Relaxed structures: HfNiAuAl

In HfNiAuAl, one Hf atom in 8 was replaced by Sc, Zr or Ta. All runs used one cell of 32 atoms, in which the atoms and the lattice relaxed.

HfNiAuAl (P-3m1), relaxed in HSE06:
{"group": "P-3m1", "cell": {"a": 4.249, "c": 8.322}, "sites": [["Al", "1a", 0, 0, 0], ["Al", "1b", 0, 0, 0.5], ["Au", "2d", "1/3", "2/3", 0.5989], ["Hf", "2d", "1/3", "2/3", 0.2256], ["Ni", "2d", "1/3", "2/3", 0.9237]]}

Sc substituting for Hf in HfNiAuAl (P-3m1), 1 in 8, relaxed in r2SCAN:
{"group": "P3m1", "cell": {"a": 8.479, "c": 8.346}, "sites": [["Al", "1c", "2/3", "1/3", 0.5041], ["Al", "1c", "2/3", "1/3", 0.9991], ["Al", "3d", 0.166, 0.332, 0.9998], ["Al", "3d", 0.1665, 0.333, 0.4995], ["Au", "1a", 0, 0, 0.5995], ["Au", "1b", "1/3", "2/3", 0.3994], ["Au", "3d", 0.0007, 0.5004, 0.6005], ["Au", "3d", 0.3355, 0.1678, 0.4003], ["Hf", "1b", "1/3", "2/3", 0.7745], ["Hf", "3d", 0.3322, 0.1661, 0.7743], ["Hf", "3d", 0.5004, 0.0008, 0.2254], ["Ni", "1a", 0, 0, 0.9235], ["Ni", "1b", "1/3", "2/3", 0.0764], ["Ni", "3d", 0.0009, 0.5004, 0.9229], ["Ni", "3d", 0.3386, 0.1693, 0.0756], ["Sc", "1a", 0, 0, 0.2288]]}

Sc substituting for Hf in HfNiAuAl (P-3m1), 1 in 8, relaxed in PBEsol:
{"group": "P3m1", "cell": {"a": 8.46, "c": 8.272}, "sites": [["Al", "1a", 0, 0, 0.0009], ["Al", "1a", 0, 0, 0.4966], ["Al", "3d", 0.5002, 0.0005, 0.5011], ["Al", "3d", 0.5007, 0.0014, 0.9998], ["Au", "1b", "1/3", "2/3", 0.5994], ["Au", "1c", "2/3", "1/3", 0.401], ["Au", "3d", 0.167, 0.334, 0.4003], ["Au", "3d", 0.3314, 0.1657, 0.5991], ["Hf", "1b", "1/3", "2/3", 0.2262], ["Hf", "3d", 0.1664, 0.3327, 0.7737], ["Hf", "3d", 0.3343, 0.1671, 0.2265], ["Ni", "1b", "1/3", "2/3", 0.9228], ["Ni", "1c", "2/3", "1/3", 0.0768], ["Ni", "3d", 0.1671, 0.3341, 0.0776], ["Ni", "3d", 0.3282, 0.1641, 0.9237], ["Sc", "1c", "2/3", "1/3", 0.7708]]}

Sc substituting for Hf in HfNiAuAl (P-3m1), 1 in 8, relaxed in r2SCAN+SOC:
{"group": "P3m1", "cell": {"a": 8.47, "c": 8.327}, "sites": [["Al", "1a", 0, 0, 0.0007], ["Al", "1a", 0, 0, 0.4968], ["Al", "3d", 0.5002, 0.0004, 0.5011], ["Al", "3d", 0.5006, 0.0013, 0.0001], ["Au", "1b", "1/3", "2/3", 0.5998], ["Au", "1c", "2/3", "1/3", 0.4011], ["Au", "3d", 0.167, 0.334, 0.4], ["Au", "3d", 0.3311, 0.1656, 0.5989], ["Hf", "1b", "1/3", "2/3", 0.2261], ["Hf", "3d", 0.1662, 0.3325, 0.7739], ["Hf", "3d", 0.3344, 0.1672, 0.2263], ["Ni", "1b", "1/3", "2/3", 0.9232], ["Ni", "1c", "2/3", "1/3", 0.0769], ["Ni", "3d", 0.1671, 0.3342, 0.0773], ["Ni", "3d", 0.3281, 0.1641, 0.9241], ["Sc", "1c", "2/3", "1/3", 0.7706]]}

Sc substituting for Hf in HfNiAuAl (P-3m1), 1 in 8, relaxed in HSE06:
{"group": "P3m1", "cell": {"a": 8.498, "c": 8.327}, "sites": [["Al", "1c", "2/3", "1/3", 0.5033], ["Al", "1c", "2/3", "1/3", 0.9997], ["Al", "3d", 0.1659, 0.3319, 0.9998], ["Al", "3d", 0.1665, 0.3329, 0.4995], ["Au", "1a", 0, 0, 0.5975], ["Au", "1b", "1/3", "2/3", 0.4017], ["Au", "3d", 0.0006, 0.5003, 0.5984], ["Au", "3d", 0.3353, 0.1677, 0.4024], ["Hf", "1b", "1/3", "2/3", 0.7753], ["Hf", "3d", 0.3322, 0.1661, 0.7748], ["Hf", "3d", 0.5006, 0.0011, 0.2247], ["Ni", "1a", 0, 0, 0.9235], ["Ni", "1b", "1/3", "2/3", 0.0769], ["Ni", "3d", 0.001, 0.5005, 0.9227], ["Ni", "3d", 0.3389, 0.1694, 0.0757], ["Sc", "1a", 0, 0, 0.228]]}

Zr substituting for Hf in HfNiAuAl (P-3m1), 1 in 8, relaxed in r2SCAN:
{"group": "P3m1", "cell": {"a": 8.485, "c": 8.346}, "sites": [["Al", "1a", 0, 0, 0.0007], ["Al", "1a", 0, 0, 0.4977], ["Al", "3d", 0.0006, 0.5003, 0.0003], ["Al", "3d", 0.5001, 0.0001, 0.5007], ["Au", "1b", "1/3", "2/3", 0.6008], ["Au", "1c", "2/3", "1/3", 0.3998], ["Au", "3d", 0.1669, 0.3338, 0.3988], ["Au", "3d", 0.3311, 0.1656, 0.5999], ["Hf", "1b", "1/3", "2/3", 0.2264], ["Hf", "3d", 0.1668, 0.3335, 0.7739], ["Hf", "3d", 0.3338, 0.1669, 0.2261], ["Ni", "1b", "1/3", "2/3", 0.9242], ["Ni", "1c", "2/3", "1/3", 0.0768], ["Ni", "3d", 0.1666, 0.3333, 0.0762], ["Ni", "3d", 0.332, 0.166, 0.9243], ["Zr", "1c", "2/3", "1/3", 0.7731]]}

Zr substituting for Hf in HfNiAuAl (P-3m1), 1 in 8, relaxed in PBEsol:
{"group": "P3m1", "cell": {"a": 8.465, "c": 8.274}, "sites": [["Al", "1c", "2/3", "1/3", 0.5028], ["Al", "1c", "2/3", "1/3", 0.9995], ["Al", "3d", 0.1665, 0.3331, 0.4989], ["Al", "3d", 0.1669, 0.3338, 0], ["Au", "1a", 0, 0, 0.5993], ["Au", "1b", "1/3", "2/3", 0.4003], ["Au", "3d", 0.0006, 0.5003, 0.6], ["Au", "3d", 0.3353, 0.1677, 0.401], ["Hf", "1b", "1/3", "2/3", 0.7731], ["Hf", "3d", 0.0001, 0.5001, 0.2267], ["Hf", "3d", 0.3329, 0.1665, 0.7732], ["Ni", "1a", 0, 0, 0.9225], ["Ni", "1b", "1/3", "2/3", 0.0767], ["Ni", "3d", 0.3345, 0.1673, 0.0766], ["Ni", "3d", 0.5, 0, 0.923], ["Zr", "1a", 0, 0, 0.2275]]}

Zr substituting for Hf in HfNiAuAl (P-3m1), 1 in 8, relaxed in r2SCAN+SOC:
{"group": "P3m1", "cell": {"a": 8.475, "c": 8.331}, "sites": [["Al", "1a", 0, 0, 0.0006], ["Al", "1a", 0, 0, 0.4979], ["Al", "3d", 0.0007, 0.5003, 0.0003], ["Al", "3d", 0.5001, 0.0001, 0.5007], ["Au", "1b", "1/3", "2/3", 0.6003], ["Au", "1c", "2/3", "1/3", 0.4003], ["Au", "3d", 0.1669, 0.3338, 0.3993], ["Au", "3d", 0.3312, 0.1656, 0.5994], ["Hf", "1b", "1/3", "2/3", 0.227], ["Hf", "3d", 0.1668, 0.3336, 0.7733], ["Hf", "3d", 0.3338, 0.1669, 0.2267], ["Ni", "1b", "1/3", "2/3", 0.9239], ["Ni", "1c", "2/3", "1/3", 0.0772], ["Ni", "3d", 0.1666, 0.3333, 0.0764], ["Ni", "3d", 0.332, 0.166, 0.9241], ["Zr", "1c", "2/3", "1/3", 0.7726]]}

Zr substituting for Hf in HfNiAuAl (P-3m1), 1 in 8, relaxed in HSE06:
{"group": "P3m1", "cell": {"a": 8.502, "c": 8.326}, "sites": [["Al", "1c", "2/3", "1/3", 0.5015], ["Al", "1c", "2/3", "1/3", 0.9996], ["Al", "3d", 0.1666, 0.3332, 0.4988], ["Al", "3d", 0.1669, 0.3339, 0.0003], ["Au", "1a", 0, 0, 0.5983], ["Au", "1b", "1/3", "2/3", 0.4011], ["Au", "3d", 0.0003, 0.5002, 0.5993], ["Au", "3d", 0.3349, 0.1674, 0.4018], ["Hf", "1b", "1/3", "2/3", 0.7743], ["Hf", "3d", 0.0001, 0.5001, 0.2255], ["Hf", "3d", 0.3328, 0.1664, 0.7746], ["Ni", "1a", 0, 0, 0.9234], ["Ni", "1b", "1/3", "2/3", 0.0761], ["Ni", "3d", 0.3343, 0.1671, 0.076], ["Ni", "3d", 0.5, 0.0001, 0.9237], ["Zr", "1a", 0, 0, 0.226]]}

Ta substituting for Hf in HfNiAuAl (P-3m1), 1 in 8, relaxed in r2SCAN:
{"group": "P3m1", "cell": {"a": 8.473, "c": 8.302}, "sites": [["Al", "1a", 0, 0, 0.5164], ["Al", "1a", 0, 0, 0.9936], ["Al", "3d", 0.0007, 0.5004, 0.9965], ["Al", "3d", 0.5004, 0.0008, 0.5013], ["Au", "1b", "1/3", "2/3", 0.5993], ["Au", "1c", "2/3", "1/3", 0.3953], ["Au", "3d", 0.1657, 0.3315, 0.4003], ["Au", "3d", 0.3404, 0.1702, 0.6028], ["Hf", "1b", "1/3", "2/3", 0.2264], ["Hf", "3d", 0.1664, 0.3327, 0.7725], ["Hf", "3d", 0.3315, 0.1657, 0.2265], ["Ni", "1b", "1/3", "2/3", 0.9231], ["Ni", "1c", "2/3", "1/3", 0.0731], ["Ni", "3d", 0.1666, 0.3333, 0.0754], ["Ni", "3d", 0.342, 0.171, 0.9225], ["Ta", "1c", "2/3", "1/3", 0.7798]]}

Ta substituting for Hf in HfNiAuAl (P-3m1), 1 in 8, relaxed in PBEsol:
{"group": "P3m1", "cell": {"a": 8.454, "c": 8.23}, "sites": [["Al", "1a", 0, 0, 0.5129], ["Al", "1a", 0, 0, 0.9955], ["Al", "3d", 0.0007, 0.5003, 0.9964], ["Al", "3d", 0.5002, 0.0004, 0.5019], ["Au", "1b", "1/3", "2/3", 0.5987], ["Au", "1c", "2/3", "1/3", 0.3978], ["Au", "3d", 0.166, 0.3319, 0.401], ["Au", "3d", 0.339, 0.1695, 0.6015], ["Hf", "1b", "1/3", "2/3", 0.2272], ["Hf", "3d", 0.1665, 0.3331, 0.772], ["Hf", "3d", 0.3321, 0.1661, 0.2271], ["Ni", "1b", "1/3", "2/3", 0.9225], ["Ni", "1c", "2/3", "1/3", 0.0737], ["Ni", "3d", 0.1667, 0.3333, 0.0763], ["Ni", "3d", 0.3412, 0.1706, 0.9218], ["Ta", "1c", "2/3", "1/3", 0.7778]]}

Ta substituting for Hf in HfNiAuAl (P-3m1), 1 in 8, relaxed in r2SCAN+SOC:
{"group": "P3m1", "cell": {"a": 8.463, "c": 8.286}, "sites": [["Al", "1c", "2/3", "1/3", 0.0068], ["Al", "1c", "2/3", "1/3", 0.4835], ["Al", "3d", 0.1662, 0.3325, 0.4986], ["Al", "3d", 0.167, 0.334, 0.0035], ["Au", "1a", 0, 0, 0.6046], ["Au", "1b", "1/3", "2/3", 0.4011], ["Au", "3d", 0.3263, 0.1632, 0.3976], ["Au", "3d", 0.5009, 0.0018, 0.5992], ["Hf", "1b", "1/3", "2/3", 0.7729], ["Hf", "3d", 0.3353, 0.1677, 0.7729], ["Hf", "3d", 0.5003, 0.0007, 0.2281], ["Ni", "1a", 0, 0, 0.9269], ["Ni", "1b", "1/3", "2/3", 0.0771], ["Ni", "3d", 0.3246, 0.1623, 0.0776], ["Ni", "3d", 0.5, 0, 0.9243], ["Ta", "1a", 0, 0, 0.2213]]}

Ta substituting for Hf in HfNiAuAl (P-3m1), 1 in 8, relaxed in HSE06:
{"group": "P3m1", "cell": {"a": 8.492, "c": 8.278}, "sites": [["Al", "1a", 0, 0, 0.5212], ["Al", "1a", 0, 0, 0.992], ["Al", "3d", 0.0001, 0.5001, 0.9952], ["Al", "3d", 0.5005, 0.0011, 0.5021], ["Au", "1b", "1/3", "2/3", 0.5971], ["Au", "1c", "2/3", "1/3", 0.3965], ["Au", "3d", 0.1657, 0.3313, 0.4025], ["Au", "3d", 0.3413, 0.1707, 0.6009], ["Hf", "1b", "1/3", "2/3", 0.2257], ["Hf", "3d", 0.1664, 0.3327, 0.7727], ["Hf", "3d", 0.3312, 0.1656, 0.2258], ["Ni", "1b", "1/3", "2/3", 0.9227], ["Ni", "1c", "2/3", "1/3", 0.0733], ["Ni", "3d", 0.1669, 0.3337, 0.0755], ["Ni", "3d", 0.3437, 0.1718, 0.9224], ["Ta", "1c", "2/3", "1/3", 0.7804]]}
